Relaxed structures: FePd2Ni5

In FePd2Ni5, one Fe atom in 4 was replaced by Al, Mn or Au. All runs used one cell of 32 atoms, in which the atoms and the lattice relaxed.

FePd2Ni5 (Pbam), spin-polarized, relaxed in PBEsol:
{"group": "Pbam", "cell": {"a": 5.083, "b": 10.177, "c": 3.605}, "sites": [["Fe", "2a", 0, 0, 0], ["Ni", "2c", 0, 0.5, 0], ["Ni", "4g", 0.0002, 0.7532, 0], ["Ni", "4h", 0.2482, 0.8754, 0.5], ["Pd", "4h", 0.2472, 0.6255, 0.5]]}

Al substituting for Fe in FePd2Ni5 (Pbam), 1 in 4, spin-polarized, relaxed in PBEsol:
{"group": "C2/m", "cell": {"a": 10.183, "b": 7.202, "c": 10.2, "beta": 90.36}, "sites": [["Al", "2a", 0, 0, 0], ["Fe", "2b", 0, 0.5, 0], ["Fe", "4i", 0.2499, 0, 0.5005], ["Ni", "2c", 0, 0, 0.5], ["Ni", "2d", 0, 0.5, 0.5], ["Ni", "4i", 0.0006, 0.5, 0.7531], ["Ni", "4i", 0.0015, 0, 0.7497], ["Ni", "4i", 0.2471, 0.5, 0.0007], ["Ni", "4i", 0.2483, 0, 0.2539], ["Ni", "4i", 0.2492, 0.5, 0.2526], ["Ni", "8j", 0.1252, 0.2505, 0.3751], ["Ni", "8j", 0.1268, 0.2531, 0.8732], ["Pd", "8j", 0.1244, 0.2506, 0.6249], ["Pd", "8j", 0.1245, 0.2481, 0.1249]]}

Al substituting for Fe in FePd2Ni5 (Pbam), 1 in 4, spin-polarized, relaxed in HSE06 (doubtful):
{"group": "C2/m", "cell": {"a": 10.6, "b": 7.258, "c": 10.594, "beta": 90.05}, "sites": [["Al", "2a", 0, 0, 0], ["Fe", "2b", 0, 0.5, 0], ["Fe", "4i", 0.248, 0.5, 0.5018], ["Ni", "2c", 0, 0, 0.5], ["Ni", "2d", 0, 0.5, 0.5], ["Ni", "4i", 0.0109, 0.5, 0.2508], ["Ni", "4i", 0.0124, 0, 0.2504], ["Ni", "4i", 0.2353, 0.5, 0.7506], ["Ni", "4i", 0.2411, 0, 0.7499], ["Ni", "4i", 0.2468, 0.5, 0], ["Ni", "8j", 0.1169, 0.2483, 0.623], ["Ni", "8j", 0.1383, 0.2481, 0.1239], ["Pd", "8j", 0.1135, 0.2451, 0.8757], ["Pd", "8j", 0.1329, 0.2489, 0.3736]]}

Mn substituting for Fe in FePd2Ni5 (Pbam), 1 in 4, spin-polarized, relaxed in PBEsol:
{"group": "C2/m", "cell": {"a": 10.177, "b": 7.22, "c": 10.181, "beta": 90.02}, "sites": [["Fe", "2b", 0, 0.5, 0], ["Fe", "4i", 0.25, 0.5, 0.5002], ["Mn", "2a", 0, 0, 0], ["Ni", "2c", 0, 0, 0.5], ["Ni", "2d", 0, 0.5, 0.5], ["Ni", "4i", 0.0001, 0.5, 0.7528], ["Ni", "4i", 0.0003, 0, 0.7518], ["Ni", "4i", 0.2487, 0.5, 0.0005], ["Ni", "4i", 0.2488, 0, 0.2532], ["Ni", "4i", 0.2493, 0, 0.7462], ["Ni", "8j", 0.1245, 0.252, 0.1255], ["Ni", "8j", 0.126, 0.2503, 0.6246], ["Pd", "8j", 0.1235, 0.2502, 0.3747], ["Pd", "8j", 0.1269, 0.2509, 0.8738]]}

Au substituting for Fe in FePd2Ni5 (Pbam), 1 in 4, spin-polarized, relaxed in PBEsol:
{"group": "C2/m", "cell": {"a": 10.214, "b": 7.262, "c": 10.218, "beta": 90.45}, "sites": [["Au", "2a", 0, 0, 0], ["Fe", "2b", 0, 0.5, 0], ["Fe", "4i", 0.2499, 0.5, 0.5001], ["Ni", "2c", 0, 0, 0.5], ["Ni", "2d", 0, 0.5, 0.5], ["Ni", "4i", 0.0013, 0.5, 0.7498], ["Ni", "4i", 0.005, 0, 0.7455], ["Ni", "4i", 0.245, 0.5, 0.0046], ["Ni", "4i", 0.2465, 0, 0.2542], ["Ni", "4i", 0.2486, 0.5, 0.2547], ["Ni", "8j", 0.1232, 0.2593, 0.1276], ["Ni", "8j", 0.127, 0.2515, 0.6232], ["Pd", "8j", 0.1227, 0.2502, 0.3754], ["Pd", "8j", 0.1309, 0.257, 0.8705]]}

Au substituting for Fe in FePd2Ni5 (Pbam), 1 in 4, spin-polarized, relaxed in HSE06 (doubtful):
{"group": "C2/m", "cell": {"a": 10.518, "b": 7.568, "c": 10.532, "beta": 90.62}, "sites": [["Au", "2a", 0, 0, 0], ["Fe", "2b", 0, 0.5, 0], ["Fe", "4i", 0.2495, 0.5, 0.4987], ["Ni", "2c", 0, 0, 0.5], ["Ni", "2d", 0, 0.5, 0.5], ["Ni", "4i", 0.0018, 0, 0.7449], ["Ni", "4i", 0.0031, 0.5, 0.2542], ["Ni", "4i", 0.2481, 0.5, 0.003], ["Ni", "4i", 0.2484, 0.5, 0.7465], ["Ni", "4i", 0.2489, 0, 0.7472], ["Ni", "8j", 0.1215, 0.2503, 0.6224], ["Ni", "8j", 0.125, 0.2525, 0.127], ["Pd", "8j", 0.1265, 0.248, 0.3749], ["Pd", "8j", 0.128, 0.2563, 0.8713]]}
